Tetragonal YVSe4 from first principles

This crystal was built from YVO4 (I41/a) by replacing O by Se.

VASP relaxed the cell in HSE06, with PBE PAW potentials (V_sv, Se, Y_sv), a 520 eV cutoff, Gaussian smearing of 0.02 eV, 25% exact exchange screened at 0.2 1/Å, and energies, forces and stresses corrected to twice the k-points along each axis by r2SCAN's change. That geometry also served for local-orbital PBEsol+U (SIESTA; U = 3 eV on V 3d). A copy was also relaxed with r2SCAN (VASP).

Computing times, on virtual CPUs of a shared AMD EPYC server
Method | k-points | One run
HSE06 (VASP) | 3×3×3 | not given
r2SCAN (VASP) | 5×5×5 | not given
PBEsol+U (SIESTA) | 5×5×5 | 81 s on 4 CPUs
revTPSS (VASP) | 5×5×5 | not given
TASK (VASP) | 5×5×5 | not given
r2SCANh (VASP) | 3×3×3 | not given
PBEsol+DMFT (w2dynamics) | 6×6×6 | not given
One run is the wall time to compute the 12-atom cell from scratch, at fixed geometry with those k-points, plus any analysis of its bands, orbitals and charges, which differs between methods. Semilocal runs correct the energies, forces and stresses of HSE06 (VASP) for a coarse k-mesh, and a single run's time leaves them out. DMFT's k-points and times are for primitive cells, which can have fewer atoms, and one run covers its bands and all the iterations of its loop.

The HSE06 k-mesh is coarse, which can put its gap about 0.05 eV off.

The crystal is tetragonal (I41/a). Its primitive cell in POSCAR format:
YVSe4
1.0
0 -6.3759 0
-6.3759 0 0
3.1879 -3.1879 -7.3409
Se V Y
8 2 2
Direct
0.15 0.4357 0.1583
0.6 0.3143 0.3417
0.0274 0.6 0.6583
0.7226 0.15 0.8417
0.6918 0.7226 0.1583
0.0582 0.0274 0.3417
0.3143 0.0582 0.6583
0.4357 0.6918 0.8417
0.25 0.25 0.5
0.5 0.5 0
0.75 0.75 0.5
0 0 0

Y has 8 Se at 2.94 to 3.04 Å; V has 4 Se at 2.27 Å.

Property | HSE06 | r2SCAN | PBEsol+U
Band gap (eV) | 0.94 | 0.37 | 0.44
Formation energy (eV/atom) | −1.057 | −1.120 | n/a
Volume per atom (Å³) | 24.87 | 25.18 | n/a
Harmonic-mean electron mass (m_e) | 1.300 | 1.409 | n/a
Harmonic-mean hole mass (m_e) | 1.23 | 1.13 | n/a

In HSE06 the gap is direct; the valence edge is mainly Se p; the conduction edge is mainly V d. PBEsol in the program Quantum ESPRESSO disagrees on the band gap, giving 0.12 eV. Dynamical mean-field theory (PBEsol+DMFT in w2dynamics; U = 4.9 eV and J = 0.64 eV on V d; a static U of 3 eV on Se p) describes the paramagnet at 600 K. Such results depend on U and J, and a gap is typically 0.6 eV off. The paramagnet is an insulator, whose states are 15% V d just below the gap and 66% just above. It has a gap of about 0.2 eV and no large unscreened d moment.

At 0 K, the machine-learned potential PET-OMAD-S finds almost no stiffness against one strain.